LaAg2GeSi (I4mm)

LaAg2GeSi was derived from LaCu2GeSi (I4mm) by replacing Cu by Ag.

Method
r2SCAN: meta-GGA DFT, gave the structure
HSE06: hybrid DFT, relaxed for itself
PBEsol: plane-wave DFT, relaxed for itself
SevenNet-l3i5: machine-learned potential, relaxed for itself

Computing times, on virtual CPUs of a shared AMD EPYC server
Method | k-points | One run
r2SCAN | 10×10×10 | 57 s on 1 CPU
PBEsol | 10×10×10 | 42 s on 1 CPU
HSE06 | 8×8×8 | 1.7 min on 6 CPUs
SevenNet-l3i5 | n/a | under 1 s on 1 CPU
One run is the wall time to compute the 5-atom cell from scratch, at fixed geometry with those k-points, plus any analysis of its bands, orbitals and charges, which differs between methods.

HSE06 tends to make a metal's bands too wide and its moments too large, so a GGA is often nearer to measurement. The density of states is a broadened average over interpolated bands, and can be 20% or more from the value at the Fermi level itself.

Structure
The crystal is tetragonal (I4mm). Its primitive cell in POSCAR format:
LaAg2GeSi
1.0
-4.336 0 0
0 4.336 0
2.168 -2.168 -5.407
Si Ag Ge La
1 2 1 1
Direct
0.3864 0.3864 0.7727
0.7554 0.2554 0.5107
0.2554 0.7554 0.5107
0.6079 0.6079 0.2158
0.0016 0.0016 0.0032

Stability
At 0 K, r2SCAN finds no imaginary vibration at the zone centre.

Properties
Property | Method and value
Formation energy (eV/atom) | r2SCAN gives −0.502, HSE06 gives −0.515, PBEsol gives −0.530, SevenNet-l3i5 gives −0.472
Volume per atom (Å³) | r2SCAN gives 20.33, HSE06 gives 20.34, PBEsol gives 19.63, SevenNet-l3i5 gives 20.74
Bulk modulus (GPa) | HSE06 gives 90, PBEsol gives 100, SevenNet-l3i5 gives 82
Density of states at E_F (states/eV per atom) | r2SCAN gives 0.24, HSE06 gives 0.20, PBEsol gives 0.26
Shear modulus (GPa) | HSE06 gives 58, PBEsol gives 56, SevenNet-l3i5 gives 30
Debye temperature from elasticity (K) | HSE06 gives 337, PBEsol gives 331, SevenNet-l3i5 gives 246

It has no band gap in r2SCAN. It has none in HSE06 either.